Relaxed structures from a DFT study of interstitial Ta in HfZrO4 (Cmmm)

They can include metastable forms and reference structures, such as a clean host or a free molecule. Learned potentials proposed many of the starting structures, and made any amorphous part.

A periodic cell (Hf12O48TaZr12, charge -3), relaxed in r2SCAN:
73
Lattice="6.855 -6.8707 0 -6.855 -6.8707 0 0 0 -9.7154" pbc="T T T"
O 1.325 -10.279 -9.672
O -1.373 -10.206 -9.685
O -4.799 -6.861 -9.697
O -2.095 -6.894 -9.697
Hf 0.005 -6.851 -9.69
O 2.053 -6.853 -9.699
O 4.749 -6.926 -9.713
Hf 6.792 -6.849 -9.706
Hf -3.42 -3.459 -9.711
O -0.068 -12.381 -8.114
Zr -0.054 -10.256 -8.072
O -3.464 -8.962 -8.082
O 3.409 -8.968 -8.086
O -0.028 -8.14 -8.063
Zr -3.431 -6.869 -8.084
Zr 3.419 -6.861 -8.096
O 0.061 -5.523 -8.095
O -3.427 -4.767 -8.085
O 3.408 -4.738 -8.09
Zr 0.074 -3.394 -8.116
O 0.025 -1.284 -8.076
O -1.346 -3.589 -6.711
O 1.358 -10.346 -6.591
Hf -0.035 -13.657 -6.482
Hf 3.413 -10.263 -6.475
O -1.361 -10.19 -6.457
O -4.788 -6.851 -6.49
O -2.089 -6.907 -6.458
O 2.066 -6.932 -6.47
O 4.786 -6.901 -6.528
Hf 0.011 -6.8 -6.458
Hf 3.416 -3.452 -6.438
O 1.295 -3.325 -6.431
O 4.392 -9.174 -4.97
O -0.139 -5.363 -4.978
O 0.013 -12.347 -4.907
Zr -3.482 -6.902 -4.864
O -3.455 -4.796 -4.94
O 3.448 -4.775 -4.901
Zr -0.324 -3.211 -4.936
Zr 0.168 -10.191 -4.815
O -3.448 -8.981 -4.824
Zr 3.443 -7.118 -4.788
O 0.053 -1.196 -4.824
O 0.032 -7.989 -4.699
O -1.353 -10.304 -3.259
O 1.971 -6.386 -3.267
Hf -3.349 -3.49 -3.33
Hf 3.412 -3.539 -3.273
O 1.311 -3.411 -3.299
Hf -0.006 -13.531 -3.233
Ta 1.594 -8.509 -3.166
O -4.787 -6.809 -3.22
O -2.149 -6.758 -3.242
O 4.814 -6.749 -3.211
Hf -0.151 -6.375 -3.229
O 1.407 -10.706 -3.095
O -1.281 -3.592 -3.115
O -0.046 -8.029 -1.679
Zr 3.364 -6.89 -1.698
O 0.013 -1.234 -1.664
Zr -0.012 -10.234 -1.63
O -3.446 -8.969 -1.649
O 3.181 -9.03 -1.562
Zr -3.469 -6.857 -1.596
O 3.444 -4.725 -1.574
Zr 0.105 -3.293 -1.633
O -0.071 -12.383 -1.532
O -0.026 -5.409 -1.454
O -3.356 -4.791 -1.548
Hf -3.393 -10.263 -0.011
O 1.393 -3.376 -0.016
O -1.332 -3.295 -0.017

A periodic cell (Hf24O96TaZr24, charge -3), relaxed in r2SCAN:
145
Lattice="-13.71 0 0 -6.855 -6.8707 9.7154 -6.855 6.8707 9.7154" pbc="T T T"
Zr -10.26 -0.002 1.616
Zr -3.414 0.005 1.661
O -4.771 -0.077 3.24
O -15.754 -0.028 3.192
O -11.616 0.036 3.217
O -8.928 -0.034 3.248
Hf -6.832 0.007 3.244
Hf -13.717 0.05 3.23
O -16.169 -2.322 4.711
O -6.946 1.449 4.729
Zr -13.995 -3.298 4.807
Zr -10.316 0.015 4.842
O -13.682 1.374 4.845
O -17.098 2.079 4.822
O -10.285 2.134 4.838
Zr -6.648 -3.366 4.893
O -10.275 -2.081 4.865
O -13.636 -1.254 4.861
Zr -17.101 -0.282 4.931
O -6.799 -1.183 4.994
Hf -17.037 -3.496 6.374
O -12.361 -3.401 6.408
O -8.2 -3.441 6.442
O -4.864 0.448 6.444
Hf -10.271 -3.426 6.453
Ta -5.237 -1.676 6.535
O -11.626 0.048 6.48
O -15.73 0.082 6.502
Hf -13.701 0.075 6.478
O -8.999 0.105 6.479
Hf -6.992 0.409 6.477
Hf -17.133 3.313 6.455
O -15.045 3.443 6.477
Hf -10.281 3.438 6.47
O -8.197 3.407 6.46
O -5.518 3.428 6.465
O -12.352 3.457 6.467
O -5.439 -3.861 6.621
O -14.985 -3.496 6.624
O -6.877 -1.199 8.031
Zr -17.189 -0.041 8
O -13.65 -5.528 8.123
O -17.041 -4.813 8.135
O -10.291 -4.737 8.104
Zr -13.559 -3.401 8.068
Zr -6.88 -3.401 8.066
O -10.298 -2.095 8.088
O -13.665 -1.29 8.078
Zr -10.321 0.016 8.114
O -13.678 1.362 8.117
O -17.098 2.121 8.127
O -10.286 2.134 8.108
Zr -13.679 3.479 8.106
Zr -6.87 3.553 8.101
O -17.124 4.748 8.06
O -10.262 4.777 8.07
O -13.703 5.584 8.077
O -6.845 5.611 8.064
O -6.939 -5.546 8.153
O -17.387 -2.173 8.154
O -6.929 1.446 8.215
Hf -20.565 -6.851 9.724
O -18.474 -6.863 9.714
Hf -13.687 -6.86 9.713
O -19.223 -3.459 9.749
Hf -17.126 -3.491 9.684
O -15.038 -3.379 9.692
Hf -10.254 -3.405 9.736
Hf -20.563 0.007 9.726
O -18.503 0.019 9.716
O -15.793 -0.04 9.702
Hf -13.745 0.008 9.709
O -11.64 0.01 9.727
O -8.948 -0.013 9.713
Hf -17.112 3.449 9.678
O -19.184 3.479 9.651
O -15.046 3.471 9.688
O -12.352 3.491 9.709
Hf -10.263 3.46 9.729
O -8.184 3.531 9.719
O -15.771 6.851 9.72
O -11.617 6.865 9.713
O -8.935 6.856 9.721
O -12.334 -3.415 9.766
O -8.215 -3.378 9.766
O -20.565 -5.519 11.33
O -13.704 -5.532 11.344
O -10.28 -4.761 11.33
Zr -20.547 -3.395 11.319
Zr -13.743 -3.409 11.314
O -17.148 -2.107 11.326
O -10.277 -2.106 11.349
O -13.7 -1.301 11.33
Zr -17.143 -0.001 11.28
Zr -10.282 0 11.337
O -20.486 1.333 11.303
O -13.752 1.337 11.313
O -17.139 2.132 11.334
O -10.262 2.106 11.295
Zr -20.448 3.452 11.327
O -17.15 4.771 11.326
O -10.267 4.765 11.341
O -20.529 5.569 11.349
O -13.709 5.574 11.333
O -17.113 -4.762 11.364
O -20.571 -1.289 11.358
Zr -13.755 3.457 11.364
O -21.866 3.193 12.745
O -12.325 3.363 12.818
Hf -17.141 -3.399 12.942
O -12.364 -3.393 12.942
O -15.062 -3.346 12.943
O -22.641 -0.008 12.948
O -15.795 0.003 12.936
Hf -13.717 0.045 12.944
O -11.633 -0.016 12.947
Hf -10.262 3.436 12.949
Hf -10.277 -3.487 12.981
O -21.906 -3.41 12.959
O -19.213 -3.394 12.966
O -18.482 0.016 12.955
Hf -20.559 0.083 12.96
O -19.234 3.506 13.001
Hf -17.13 3.46 12.957
O -15.05 3.524 12.957
Zr -13.691 -3.316 14.545
O -13.693 1.348 14.526
O -10.284 2.05 14.496
Zr -20.58 -3.376 14.57
O -23.998 -2.144 14.586
O -17.124 -2.092 14.586
O -20.548 -1.269 14.576
O -13.727 -1.256 14.593
Zr -10.284 -0.051 14.569
Zr -17.128 0.022 14.556
O -20.604 1.387 14.578
O -17.127 2.126 14.553
O -22.635 0.011 16.178
O -18.474 0.032 16.185
O -15.786 0.043 16.184
O -11.625 0.013 16.191
Hf -20.553 0.083 16.183
Hf -13.703 0.151 16.19
Zr -23.979 -0.011 17.803
Zr -17.124 0.019 17.819

A periodic cell (Hf12O48TaZr12, charge +5), relaxed in r2SCAN:
73
Lattice="6.855 -6.8707 0 -6.855 -6.8707 0 0 0 -9.7154" pbc="T T T"
O -1.272 -10.313 -9.714
Hf -0.002 -7.008 -9.712
O -2.122 -6.888 -9.711
O 4.784 -6.867 -9.714
O 0.031 -5.593 -8.157
Zr 0.057 -10.391 -8.117
O 3.368 -8.955 -8.14
Zr -3.464 -6.811 -8.117
Zr 3.404 -6.819 -8.142
O 3.442 -4.732 -8.146
Zr 0.054 -3.504 -8.139
O 0.099 -1.373 -8.144
O 0.028 -12.488 -8.031
O -3.498 -8.931 -8.047
O 0.11 -8.269 -8.039
O -3.43 -4.706 -8.034
O -1.38 -10.32 -6.587
Hf 3.583 -10.117 -6.551
O -1.999 -6.853 -6.632
Hf -0.122 -0.215 -6.553
O 4.761 -6.976 -6.511
Hf 0.096 -6.808 -6.55
O 2.115 -6.841 -6.452
O 1.347 -3.508 -6.46
Hf 3.371 -3.501 -6.535
O -1.298 -3.35 -6.508
O 1.36 -10.59 -6.199
O -4.742 -6.611 -6.219
O -0.143 -12.457 -4.858
Zr -0.443 -10.079 -4.866
O -3.262 -9.044 -4.859
O 3.413 -8.968 -4.856
O -0.294 -8.107 -4.859
Zr -2.823 -7.13 -4.86
Zr 3.449 -6.834 -4.859
O -0.068 -5.566 -4.859
O -3.22 -4.761 -4.861
O 3.526 -4.757 -4.857
Zr 0.023 -3.489 -4.858
O 0.051 -1.363 -4.858
Ta -5.099 -5.205 -4.846
O 1.371 -10.598 -3.505
O -4.741 -6.614 -3.493
O 2.115 -6.84 -3.263
O 1.35 -3.507 -3.255
Hf 3.587 -10.111 -3.155
O 4.758 -6.978 -3.204
Hf 0.096 -6.809 -3.169
Hf 3.375 -3.497 -3.179
O -1.294 -3.35 -3.206
Hf -0.128 -0.221 -3.16
O -1.375 -10.322 -3.136
O -1.997 -6.852 -3.088
O 0.024 -12.491 -1.686
O -3.491 -8.931 -1.667
O 0.108 -8.268 -1.674
O -3.422 -4.709 -1.681
Zr 0.052 -10.391 -1.601
O 3.371 -8.949 -1.571
Zr -3.449 -6.811 -1.591
Zr 3.402 -6.816 -1.571
O 0.029 -5.598 -1.557
O 3.445 -4.731 -1.57
Zr 0.057 -3.509 -1.576
O 0.094 -1.376 -1.569
Hf 0.001 -13.725 0.001
O 1.368 -10.411 -0.002
Hf -3.4 -10.2 0
O 2.067 -6.881 0.001
O -4.771 -6.78 -0.002
Hf -3.396 -3.473 0
O -1.323 -3.459 0.001
O 1.393 -3.449 0

A periodic cell (Hf24O96TaZr24, charge +5), relaxed in r2SCAN:
145
Lattice="-13.71 0 0 -6.855 -6.8707 9.7154 -6.855 6.8707 9.7154" pbc="T T T"
O -8.964 0.005 0.023
Zr -10.314 0.063 1.549
Zr -3.48 0.01 1.573
Hf -13.855 -0.175 3.147
O -8.895 0.019 3.102
O -15.82 -0.033 3.208
Hf -6.797 0.026 3.207
O -4.769 0.016 3.263
O -11.636 0.285 3.491
O -10.292 -2.136 4.857
O -3.427 -2.091 4.857
O -13.7 -1.321 4.857
O -7.106 -1.274 4.857
Zr -9.754 -0.26 4.857
Zr -3.43 0.006 4.857
O -13.889 1.328 4.858
O -6.924 1.326 4.857
Ta -11.991 1.708 4.861
O -17.08 2.118 4.857
O -10.099 2.109 4.856
O -11.637 0.284 6.225
O -12.35 3.151 6.222
O -5.529 -3.4 6.443
O -12.379 -3.453 6.476
Hf -10.311 -3.477 6.513
Hf -17.153 -3.416 6.462
O -15.06 -3.386 6.487
O -8.23 -3.429 6.495
O -15.82 -0.033 6.507
Hf -6.797 0.027 6.508
O -4.769 0.016 6.452
Hf -17.198 3.422 6.503
O -5.519 3.426 6.454
O -8.178 3.479 6.506
Hf -13.856 -0.177 6.569
O -8.896 0.02 6.612
O -15.096 3.426 6.597
Hf -10.146 3.62 6.569
O -13.727 -5.564 8.121
O -6.862 -5.546 8.075
O -17.136 -4.749 8.074
O -10.271 -4.731 8.122
Zr -13.725 -3.482 8.097
Zr -6.849 -3.435 8.059
O -17.165 -2.101 8.097
O -10.344 -2.06 8.057
O -13.663 -1.353 8.143
O -6.825 -1.329 8.093
Zr -17.19 0.01 8.141
O -13.687 1.275 8.055
O -6.829 1.319 8.122
O -17.167 2.127 8.119
O -10.31 2.169 8.057
Zr -6.81 3.436 8.14
O -17.171 4.775 8.091
O -10.335 4.798 8.141
O -13.654 5.505 8.055
O -6.834 5.547 8.096
Zr -10.311 0.064 8.167
Zr -13.688 3.381 8.163
O -8.941 -6.861 9.726
O -18.493 -6.822 9.696
O -19.216 -3.474 9.699
Hf -17.135 -3.446 9.665
O -15.058 -3.435 9.726
O -12.353 -3.435 9.694
Hf -10.282 -3.375 9.722
O -8.179 -3.43 9.74
Hf -6.861 -0.051 9.712
O -18.5 0.01 9.737
O -15.796 0.009 9.705
O -11.638 0.05 9.734
O -8.963 0.004 9.694
O -19.208 3.436 9.736
O -15.034 3.44 9.691
O -12.361 3.397 9.731
O -8.202 3.436 9.704
Hf -17.137 3.495 9.709
Hf -13.718 6.82 9.719
Hf -13.719 0.021 9.766
Hf -10.28 3.425 9.765
O -13.684 -5.552 11.308
O -10.313 -4.744 11.311
Zr -20.541 -3.49 11.267
Zr -13.666 -3.435 11.29
O -17.191 -2.073 11.29
O -10.317 -2.096 11.34
O -13.689 -1.323 11.334
Zr -17.129 0.057 11.335
O -20.582 1.307 11.309
O -17.127 2.14 11.308
Zr -20.579 3.389 11.333
O -10.31 4.77 11.334
O -20.517 5.519 11.289
O -13.678 5.542 11.337
O -20.541 -5.595 11.376
O -17.166 -4.702 11.373
O -20.509 -1.366 11.376
Zr -10.295 0.01 11.374
O -13.717 1.325 11.356
O -10.282 2.122 11.357
Zr -13.702 3.436 11.372
O -17.2 4.81 11.374
O -21.953 -3.444 12.83
O -15.034 -3.392 12.924
Hf -10.345 -3.449 12.928
Hf -17.002 -3.253 12.862
O -22.623 0.005 12.938
O -15.793 -0.036 12.944
Hf -20.54 0.054 12.919
Hf -17.166 3.392 12.918
O -15.085 3.441 12.935
O -21.915 3.484 12.944
O -12.375 -3.444 12.977
O -18.474 0.029 12.955
Hf -13.701 -0.007 12.968
O -11.616 -0.02 12.987
O -19.234 3.417 12.955
O -12.384 3.47 12.988
Hf -10.297 3.454 12.969
O -19.209 -3.717 13.211
Zr -13.711 -3.431 14.573
Zr -21.057 -3.176 14.57
O -23.777 -2.144 14.572
O -17.15 -2.106 14.573
O -20.56 -1.287 14.573
O -13.717 -1.333 14.573
Zr -23.944 0.017 14.573
Zr -17.124 0.038 14.573
O -20.577 1.328 14.573
O -13.747 1.326 14.573
O -23.963 2.122 14.573
O -17.131 2.12 14.573
Zr -20.585 3.408 14.573
Zr -13.768 3.429 14.573
O -22.623 0.005 16.208
O -18.474 0.028 16.191
O -15.793 -0.036 16.202
Hf -13.701 -0.007 16.178
O -11.617 -0.02 16.159
Hf -20.541 0.053 16.226
Zr -24.004 0.011 17.772
Zr -17.13 0.057 17.811
O -18.5 0.011 19.408
Hf -13.719 0.02 19.38

A periodic cell (Hf12O48TaZr12, charge +5), relaxed in r2SCAN:
73
Lattice="6.855 -6.8707 0 -6.855 -6.8707 0 0 0 -9.7154" pbc="T T T"
Hf -3.334 -3.407 -9.708
O 1.435 -10.196 -9.642
O -4.828 -6.958 -9.641
O 4.722 -6.866 -9.608
O -1.259 -3.417 -9.605
O 0.023 -12.357 -8.183
Zr 3.209 -6.694 -8.15
O -3.417 -4.798 -8.176
Zr -0.04 -10.224 -8.128
O -3.351 -8.982 -8.066
O -0.043 -8.173 -8.065
Zr -3.354 -6.93 -8.126
O 0.119 -5.58 -8.09
O 3.337 -4.704 -8.09
Zr 0.253 -3.593 -8.149
O 3.72 -8.976 -7.807
O -0.258 -1.303 -7.808
Hf 0.238 -13.273 -6.452
O 1.296 -10.488 -6.451
O -1.32 -10.37 -6.452
Hf -3.36 -10.261 -6.452
Hf -0.036 -6.894 -6.451
O 2.055 -6.925 -6.454
O -2.076 -6.789 -6.45
O -4.694 -6.688 -6.45
O 4.746 -6.681 -6.452
Hf -3.627 -3.869 -6.453
O -1.287 -3.598 -6.452
O 1.402 -3.356 -6.452
Ta -1.691 -1.702 -6.456
O 3.719 -8.977 -5.102
O -0.258 -1.302 -5.098
Zr -0.041 -10.224 -4.775
O -3.35 -8.982 -4.838
O -0.043 -8.173 -4.838
Zr -3.355 -6.93 -4.775
Zr 3.208 -6.696 -4.759
O 0.121 -5.58 -4.812
O 3.336 -4.705 -4.813
Zr 0.251 -3.592 -4.755
O 0.022 -12.358 -4.72
O -3.417 -4.796 -4.727
O 1.435 -10.195 -3.261
O -4.828 -6.959 -3.261
O 4.72 -6.869 -3.298
O -1.26 -3.417 -3.298
Hf -3.346 -10.26 -3.16
O -1.288 -10.306 -3.161
Hf -0.049 -6.897 -3.159
O 2.052 -6.935 -3.15
Hf 6.795 -6.883 -3.192
O -2.107 -6.848 -3.161
Hf -3.336 -3.407 -3.192
O 1.407 -3.35 -3.15
O 0.002 -12.459 -1.596
Zr 0.15 -10.304 -1.594
O 3.561 -8.973 -1.593
O -3.381 -8.941 -1.593
O -0.015 -8.215 -1.593
Zr -3.546 -6.853 -1.592
Zr 3.5 -6.857 -1.595
O -0.006 -5.539 -1.594
O -3.395 -4.695 -1.594
O 3.466 -4.747 -1.595
Zr -0.038 -3.427 -1.593
O -0.099 -1.316 -1.594
Hf -3.345 -10.259 -0.028
O -1.287 -10.309 -0.026
Hf -0.048 -6.898 -0.028
O 2.052 -6.933 -0.04
Hf 6.798 -6.88 0
O -2.106 -6.849 -0.026
O 1.409 -3.354 -0.039

A periodic cell (Hf24O96TaZr24, charge +5), relaxed in r2SCAN:
145
Lattice="-13.71 0 0 -6.855 -6.8707 9.7154 -6.855 6.8707 9.7154" pbc="T T T"
Hf -13.723 -0.006 0.038
O -2.091 0.009 0.026
Zr -10.275 -0.053 1.595
Zr -3.453 -0.007 1.636
O -15.801 0.042 3.235
Hf -6.87 -0.027 3.236
O -4.802 0 3.237
Hf -13.721 0.052 3.236
O -8.943 0.061 3.236
O -11.604 0.181 3.236
Zr -13.696 -3.417 4.838
O -10.267 -2.112 4.845
O -3.456 -2.123 4.825
O -13.692 -1.304 4.825
O -6.878 -1.316 4.845
Zr -3.45 -0.009 4.836
Zr -6.873 -3.373 4.879
Zr -10.274 -0.054 4.877
O -6.822 1.292 4.875
O -13.714 1.352 4.872
O -3.484 2.119 4.862
Zr -6.657 3.273 4.947
O -10.292 2.084 4.963
Hf -17.135 -3.42 6.433
O -15.056 -3.435 6.447
O -15.8 0.009 6.446
Hf -13.721 -0.006 6.433
O -12.314 3.511 6.434
O -8.148 3.458 6.42
O -12.362 -3.405 6.482
Hf -10.279 -3.391 6.525
O -8.192 -3.415 6.496
O -5.5 -3.403 6.473
O -11.645 -0.025 6.472
O -8.953 -0.011 6.496
Hf -6.867 -0.038 6.527
O -4.784 -0.022 6.481
Hf -17.091 3.428 6.474
O -15.037 3.42 6.499
Hf -10.225 3.44 6.545
O -5.475 3.487 6.53
Zr -13.746 -3.43 8.045
Zr -17.112 0.003 8.043
O -6.862 -5.565 8.077
O -13.725 -5.543 8.103
O -10.275 -4.754 8.086
O -17.137 -4.734 8.11
Zr -6.798 -3.429 8.09
O -17.087 -2.107 8.082
O -10.269 -2.096 8.112
O -13.769 -1.321 8.08
O -6.875 -1.332 8.113
Zr -10.346 0.001 8.091
O -13.718 1.307 8.109
O -6.87 1.328 8.085
O -17.13 2.117 8.102
O -10.281 2.137 8.077
Zr -13.652 3.441 8.095
Zr -6.887 3.441 8.144
O -17.125 4.775 8.074
O -10.232 4.764 8.106
O -13.73 5.538 8.073
O -6.912 5.55 8.107
Hf -17.079 -3.431 9.643
Hf -13.774 0.003 9.642
O -8.179 -3.451 9.688
O -12.328 -3.383 9.655
Hf -10.231 -3.441 9.713
O -18.525 -0.041 9.657
O -8.963 0.022 9.688
Hf -6.909 0.015 9.712
O -8.201 3.437 9.74
O -19.216 3.466 9.706
Hf -17.132 3.481 9.662
O -15.046 3.456 9.69
O -12.355 3.468 9.714
O -18.501 6.847 9.714
Hf -13.727 6.831 9.659
O -11.641 6.846 9.705
O -19.168 -3.359 9.753
O -15.002 -3.414 9.77
O -11.685 -0.068 9.752
O -15.851 -0.013 9.767
Hf -10.28 3.451 9.754
O -17.149 -4.785 11.227
Zr -13.507 -3.6 11.24
Zr -17.344 0.171 11.241
O -13.709 1.361 11.221
O -13.673 -5.579 11.311
O -20.566 -5.519 11.315
O -10.346 -4.752 11.323
Zr -20.613 -3.408 11.301
O -10.259 -2.119 11.332
O -20.596 -1.308 11.332
Zr -10.241 -0.019 11.301
O -20.52 1.326 11.324
O -10.285 2.091 11.315
O -17.177 2.152 11.312
Zr -20.552 3.453 11.35
Zr -13.727 3.498 11.308
O -17.123 4.76 11.343
O -13.733 5.554 11.343
O -10.312 4.748 11.363
O -20.546 5.566 11.362
O -16.857 -2.097 11.59
O -13.993 -1.325 11.588
Hf -10.248 -3.441 12.95
Ta -15.42 -1.711 12.947
Hf -17.37 -3.867 12.953
O -15.044 -3.612 12.951
O -21.911 -3.444 12.951
O -19.254 -3.427 12.952
O -12.355 -3.403 12.952
O -22.652 0.015 12.951
Hf -20.603 0.016 12.952
O -18.499 -0.02 12.951
O -11.6 0.003 12.952
O -15.807 0.187 12.95
Hf -13.481 0.453 12.952
O -12.398 3.249 12.951
O -21.91 3.403 12.951
O -19.201 3.442 12.951
O -15.057 3.383 12.951
Hf -10.281 3.391 12.952
Hf -17.134 3.468 12.952
O -16.855 -2.098 14.309
O -13.994 -1.325 14.31
Zr -20.614 -3.408 14.602
O -23.967 -2.12 14.57
O -20.597 -1.308 14.571
Zr -23.948 -0.02 14.601
O -20.522 1.326 14.579
O -23.995 2.09 14.588
O -17.177 2.15 14.591
Zr -17.341 0.169 14.661
O -13.708 1.361 14.682
O -11.684 -0.069 16.15
O -15.849 -0.016 16.136
O -22.673 0.022 16.215
Hf -20.618 0.016 16.189
O -18.524 -0.041 16.244
Hf -13.773 0.002 16.259
Zr -24.057 0.001 17.811
Zr -17.113 0.003 17.858
O -22.664 -0.013 19.408

A periodic cell (Hf12O48TaZr12, charge +5), relaxed in r2SCAN:
73
Lattice="6.855 -6.8707 0 -6.855 -6.8707 0 0 0 -9.7154" pbc="T T T"
Hf 0.093 -13.519 -9.652
O 1.242 -10.401 -9.677
Hf -0.134 -6.906 -9.672
O -4.785 -6.728 -9.671
Hf 3.214 -10.475 -9.646
Hf -3.414 -10.196 -9.63
O 1.356 -3.45 -9.588
O 3.364 -8.992 -8.176
O -0.088 -1.249 -8.178
O -0.013 -8.144 -8.067
Zr 3.424 -6.898 -8.08
O -0.11 -5.489 -8.141
O 3.44 -4.79 -8.141
Zr -0.114 -3.363 -8.081
O -0.135 -12.371 -8.04
Zr -0.107 -10.24 -8.049
O -3.481 -8.983 -8.043
Zr -3.435 -6.884 -8.047
O -3.412 -4.757 -8.039
O -1.446 -10.268 -6.476
O 1.278 -10.271 -6.477
Hf 3.346 -10.228 -6.477
O -4.821 -6.869 -6.477
O -2.092 -6.857 -6.477
O 4.713 -6.945 -6.477
Hf 6.822 -6.899 -6.478
Hf -0.021 -6.757 -6.478
O 2.092 -6.838 -6.478
Hf 3.327 -3.52 -6.479
O 1.232 -3.406 -6.476
O -1.424 -3.314 -6.476
O -0.133 -12.37 -4.915
Zr -0.108 -10.238 -4.904
O -3.479 -8.983 -4.911
O -0.013 -8.142 -4.886
Zr -3.433 -6.884 -4.907
Zr 3.421 -6.9 -4.875
O -3.412 -4.758 -4.915
Zr -0.115 -3.363 -4.87
O 3.36 -8.991 -4.778
O -0.111 -5.489 -4.813
O 3.438 -4.79 -4.815
O -0.086 -1.246 -4.775
O 1.358 -3.452 -3.366
Hf 0.094 -13.518 -3.301
Hf 3.217 -10.475 -3.309
O 1.243 -10.403 -3.277
Hf -3.414 -10.198 -3.327
Hf -0.136 -6.904 -3.281
O -4.783 -6.726 -3.281
O -1.398 -10.253 -3.219
O -2.152 -6.919 -3.22
O 2.018 -6.809 -3.196
O 4.651 -6.995 -2.963
O -1.377 -3.238 -3.034
O -0.081 -12.362 -1.619
Zr -0.059 -10.238 -1.619
O -3.585 -8.994 -1.62
O 3.134 -8.95 -1.619
O -0.018 -8.172 -1.619
Zr -3.489 -6.894 -1.617
Ta 3.045 -6.595 -1.62
O 0.004 -5.582 -1.619
O -3.465 -4.764 -1.619
O 3.18 -4.726 -1.618
Zr 0.455 -3.68 -1.619
Zr -1.734 -1.773 -1.624
O 0.196 -1.256 -1.621
O 4.653 -6.999 -0.279
O -1.374 -3.239 -0.207
O -1.398 -10.25 -0.019
O -2.15 -6.919 -0.016
O 2.02 -6.81 -0.044

A periodic cell (Hf24O96TaZr24, charge +5), relaxed in r2SCAN:
145
Lattice="-13.71 0 0 -6.855 -6.8707 9.7154 -6.855 6.8707 9.7154" pbc="T T T"
Zr -3.378 -0.058 1.664
Zr -10.226 0.01 1.661
O -15.792 -0.043 3.226
O -11.625 -0.02 3.223
Hf -6.84 0.036 3.221
O -4.74 -0.006 3.19
Hf -13.698 -0.027 3.272
O -8.916 -0.002 3.261
O -10.304 -2.139 4.843
O -6.847 -1.32 4.823
O -13.738 1.321 4.843
O -10.26 2.075 4.802
Zr -13.712 -3.43 4.883
Zr -6.856 -3.408 4.862
O -17.146 -2.105 4.875
O -13.718 -1.321 4.877
Zr -17.132 0.002 4.887
Zr -10.296 -0.045 4.854
O -6.895 1.341 4.882
O -17.1 2.107 4.856
O -5.431 3.485 6.287
Hf -10.28 -3.389 6.429
Hf -6.894 -0.069 6.432
O -4.806 -0.014 6.446
Hf -10.438 3.248 6.389
O -12.402 3.383 6.44
Hf -17.061 3.487 6.422
O -12.349 -3.453 6.479
O -5.515 -3.467 6.47
Hf -17.136 -3.447 6.483
O -15.056 -3.435 6.487
O -8.208 -3.434 6.483
Hf -13.734 0.019 6.488
O -11.638 0.026 6.464
O -8.96 -0.027 6.481
O -15.827 0.059 6.52
O -15.047 3.412 6.505
O -8.181 3.558 6.643
O -13.681 -5.558 8.096
O -6.852 -5.548 8.095
O -17.129 -4.762 8.096
O -10.287 -4.808 8.095
Zr -13.706 -3.424 8.096
Zr -6.852 -3.416 8.096
O -17.177 -2.104 8.096
O -10.299 -2.143 8.096
O -13.704 -1.312 8.096
O -6.861 -1.335 8.096
Zr -17.22 -0.029 8.096
Zr -10.317 -0.045 8.095
O -13.696 1.334 8.096
O -6.829 1.26 8.096
O -10.305 2.097 8.096
O -17.578 2.203 8.095
Zr -6.118 3.072 8.096
Zr -13.702 3.438 8.096
O -17.172 4.765 8.095
O -10.474 4.772 8.096
Zr -8.461 4.949 8.098
O -13.681 5.542 8.096
O -6.566 5.542 8.096
O -8.941 6.653 9.446
O -8.18 3.555 9.549
O -18.437 -6.818 9.75
O -19.225 -3.467 9.722
O -12.349 -3.454 9.714
Hf -17.136 -3.446 9.709
O -15.056 -3.435 9.705
O -8.208 -3.434 9.708
O -18.515 -0.014 9.744
Hf -13.734 0.019 9.704
O -11.638 0.027 9.727
O -8.96 -0.026 9.71
O -15.827 0.059 9.671
O -15.047 3.412 9.687
O -15.787 6.85 9.703
Hf -13.766 6.868 9.714
Hf -20.417 -6.724 9.783
Hf -10.279 -3.389 9.762
Hf -6.894 -0.068 9.76
Hf -10.438 3.247 9.804
O -12.402 3.383 9.752
Hf -17.061 3.488 9.768
O -19.141 3.486 9.905
O -13.707 -5.548 11.316
O -17.121 -4.755 11.341
O -10.248 -4.81 11.29
Zr -20.566 -3.408 11.33
Zr -13.713 -3.43 11.31
O -17.146 -2.105 11.317
O -10.303 -2.139 11.348
O -13.718 -1.321 11.314
Zr -17.133 0.002 11.305
Zr -10.296 -0.045 11.337
O -20.605 1.342 11.31
O -13.74 1.321 11.349
O -17.101 2.107 11.335
O -10.275 4.716 11.277
O -20.615 5.587 11.286
O -13.702 5.554 11.328
O -20.603 -5.53 11.365
O -20.557 -1.32 11.369
O -10.261 2.075 11.391
Zr -13.767 3.434 11.385
Zr -20.633 3.467 11.374
O -17.082 4.756 11.371
O -21.933 -3.437 12.926
Hf -17.153 -3.41 12.908
O -15.074 -3.406 12.929
O -22.627 -0.001 12.931
Hf -13.699 -0.027 12.919
O -19.246 3.437 12.934
O -12.375 3.436 12.946
Hf -10.307 -3.495 12.953
O -19.23 -3.434 12.961
O -12.391 -3.434 12.974
Hf -20.551 0.037 12.97
O -18.451 -0.005 13.001
O -15.792 -0.043 12.966
O -11.625 -0.02 12.968
Hf -17.162 3.375 12.954
O -15.078 3.433 12.981
O -21.928 3.465 12.979
Hf -10.298 3.461 13
Zr -20.622 -3.436 14.523
Zr -13.779 -3.405 14.534
O -23.937 -2.114 14.536
Zr -17.089 -0.058 14.528
Zr -23.937 0.009 14.53
O -13.748 1.34 14.542
O -17.131 -2.155 14.63
O -20.557 -1.317 14.579
O -13.759 -1.285 14.621
O -20.562 1.323 14.592
O -23.976 2.116 14.567
O -17.105 2.061 14.616
Hf -13.563 0.145 16.124
O -22.642 -0.02 16.204
Hf -20.621 -0.003 16.194
O -11.583 0.052 16.157
O -18.453 0.029 16.257
O -15.797 -0.216 16.46
Zr -23.982 0.009 17.811
Ta -17.372 0.202 17.81
O -18.452 0.031 19.364
